Relaxed structures: Y3Ru2In

A uniaxial stress strained Y3Ru2In along [100]. Positive strain is tensile. Indices refer to the conventional cell of the ordered crystal (P4/mmm). The atoms and the rest of the lattice relaxed, so that the only stress is the imposed one.

Y3Ru2In (P4/mmm), relaxed in HSE06:
{"group": "P4/mmm", "cell": {"a": 3.464, "c": 10.911}, "sites": [["In", "1d", 0.5, 0.5, 0.5], ["Ru", "2h", 0.5, 0.5, 0.1577], ["Y", "1a", 0, 0, 0], ["Y", "2g", 0, 0, 0.2998]]}

Y3Ru2In (P4/mmm), relaxed in HSEsol:
{"group": "P4/mmm", "cell": {"a": 3.43, "c": 10.798}, "sites": [["In", "1d", 0.5, 0.5, 0.5], ["Ru", "2h", 0.5, 0.5, 0.1575], ["Y", "1a", 0, 0, 0], ["Y", "2g", 0, 0, 0.3003]]}

Y3Ru2In (P4/mmm), -1% uniaxial strain along [100], relaxed in r2SCAN:
{"group": "Pmmm", "cell": {"a": 3.431, "b": 3.472, "c": 11.009}, "sites": [["In", "1h", 0.5, 0.5, 0.5], ["Ru", "2t", 0.5, 0.5, 0.1568], ["Y", "1a", 0, 0, 0], ["Y", "2q", 0, 0, 0.3002]]}

Y3Ru2In (P4/mmm), -1% uniaxial strain along [100], relaxed in PBEsol:
{"group": "Pmmm", "cell": {"a": 3.388, "b": 3.43, "c": 10.925}, "sites": [["In", "1h", 0.5, 0.5, 0.5], ["Ru", "2t", 0.5, 0.5, 0.1565], ["Y", "1a", 0, 0, 0], ["Y", "2q", 0, 0, 0.3001]]}

Y3Ru2In (P4/mmm), -1% uniaxial strain along [100], relaxed in HSE06:
{"group": "Pmmm", "cell": {"a": 3.428, "b": 3.464, "c": 10.978}, "sites": [["In", "1h", 0.5, 0.5, 0.5], ["Ru", "2t", 0.5, 0.5, 0.1569], ["Y", "1a", 0, 0, 0], ["Y", "2q", 0, 0, 0.2992]]}

Y3Ru2In (P4/mmm), -1% uniaxial strain along [100], relaxed in HSEsol:
{"group": "Pmmm", "cell": {"a": 3.395, "b": 3.429, "c": 10.867}, "sites": [["In", "1h", 0.5, 0.5, 0.5], ["Ru", "2t", 0.5, 0.5, 0.1568], ["Y", "1a", 0, 0, 0], ["Y", "2q", 0, 0, 0.2997]]}

Y3Ru2In (P4/mmm), +1% uniaxial strain along [100], relaxed in r2SCAN:
{"group": "Pmmm", "cell": {"a": 3.46, "b": 3.5, "c": 10.905}, "sites": [["In", "1h", 0.5, 0.5, 0.5], ["Ru", "2t", 0.5, 0.5, 0.1577], ["Y", "1a", 0, 0, 0], ["Y", "2q", 0, 0, 0.3014]]}

Y3Ru2In (P4/mmm), +1% uniaxial strain along [100], relaxed in PBEsol:
{"group": "Pmmm", "cell": {"a": 3.415, "b": 3.456, "c": 10.82}, "sites": [["In", "1h", 0.5, 0.5, 0.5], ["Ru", "2t", 0.5, 0.5, 0.1575], ["Y", "1a", 0, 0, 0], ["Y", "2q", 0, 0, 0.3013]]}

Y3Ru2In (P4/mmm), +1% uniaxial strain along [100], relaxed in HSE06:
{"group": "Pmmm", "cell": {"a": 3.464, "b": 3.498, "c": 10.845}, "sites": [["In", "1h", 0.5, 0.5, 0.5], ["Ru", "2t", 0.5, 0.5, 0.1583], ["Y", "1a", 0, 0, 0], ["Y", "2q", 0, 0, 0.3004]]}

Y3Ru2In (P4/mmm), +1% uniaxial strain along [100], relaxed in HSEsol:
{"group": "Pmmm", "cell": {"a": 3.43, "b": 3.464, "c": 10.73}, "sites": [["In", "1h", 0.5, 0.5, 0.5], ["Ru", "2t", 0.5, 0.5, 0.1582], ["Y", "1a", 0, 0, 0], ["Y", "2q", 0, 0, 0.301]]}

Y3Ru2In (P4/mmm), +2% uniaxial strain along [100], relaxed in r2SCAN:
{"group": "Pmmm", "cell": {"a": 3.453, "b": 3.535, "c": 10.855}, "sites": [["In", "1h", 0.5, 0.5, 0.5], ["Ru", "2t", 0.5, 0.5, 0.1581], ["Y", "1a", 0, 0, 0], ["Y", "2q", 0, 0, 0.3019]]}

Y3Ru2In (P4/mmm), +2% uniaxial strain along [100], relaxed in PBEsol:
{"group": "Pmmm", "cell": {"a": 3.409, "b": 3.49, "c": 10.767}, "sites": [["In", "1h", 0.5, 0.5, 0.5], ["Ru", "2t", 0.5, 0.5, 0.1579], ["Y", "1a", 0, 0, 0], ["Y", "2q", 0, 0, 0.3018]]}

Y3Ru2In (P4/mmm), +2% uniaxial strain along [100], relaxed in HSE06:
{"group": "Pmmm", "cell": {"a": 3.463, "b": 3.532, "c": 10.788}, "sites": [["In", "1h", 0.5, 0.5, 0.5], ["Ru", "2t", 0.5, 0.5, 0.1589], ["Y", "1a", 0, 0, 0], ["Y", "2q", 0, 0, 0.3011]]}

Y3Ru2In (P4/mmm), +2% uniaxial strain along [100], relaxed in HSEsol:
{"group": "Pmmm", "cell": {"a": 3.428, "b": 3.498, "c": 10.673}, "sites": [["In", "1h", 0.5, 0.5, 0.5], ["Ru", "2t", 0.5, 0.5, 0.1588], ["Y", "1a", 0, 0, 0], ["Y", "2q", 0, 0, 0.3015]]}

Y3Ru2In (P4/mmm), +2% uniaxial strain along [100], other dimensions held, relaxed in r2SCAN:
{"group": "Pmmm", "cell": {"a": 3.466, "b": 3.535, "c": 10.957}, "sites": [["In", "1h", 0.5, 0.5, 0.5], ["Ru", "2t", 0.5, 0.5, 0.1576], ["Y", "1a", 0, 0, 0], ["Y", "2q", 0, 0, 0.3006]]}

Y3Ru2In (P4/mmm), +2% uniaxial strain along [100], other dimensions held, relaxed in PBEsol:
{"group": "Pmmm", "cell": {"a": 3.422, "b": 3.49, "c": 10.874}, "sites": [["In", "1h", 0.5, 0.5, 0.5], ["Ru", "2t", 0.5, 0.5, 0.1573], ["Y", "1a", 0, 0, 0], ["Y", "2q", 0, 0, 0.3004]]}

Y3Ru2In (P4/mmm), +2% uniaxial strain along [100], other dimensions held, relaxed in HSE06:
{"group": "Pmmm", "cell": {"a": 3.463, "b": 3.532, "c": 10.914}, "sites": [["In", "1h", 0.5, 0.5, 0.5], ["Ru", "2t", 0.5, 0.5, 0.158], ["Y", "1a", 0, 0, 0], ["Y", "2q", 0, 0, 0.2996]]}

Y3Ru2In (P4/mmm), +2% uniaxial strain along [100], other dimensions held, relaxed in HSEsol:
{"group": "Pmmm", "cell": {"a": 3.43, "b": 3.498, "c": 10.801}, "sites": [["In", "1h", 0.5, 0.5, 0.5], ["Ru", "2t", 0.5, 0.5, 0.1579], ["Y", "1a", 0, 0, 0], ["Y", "2q", 0, 0, 0.3001]]}
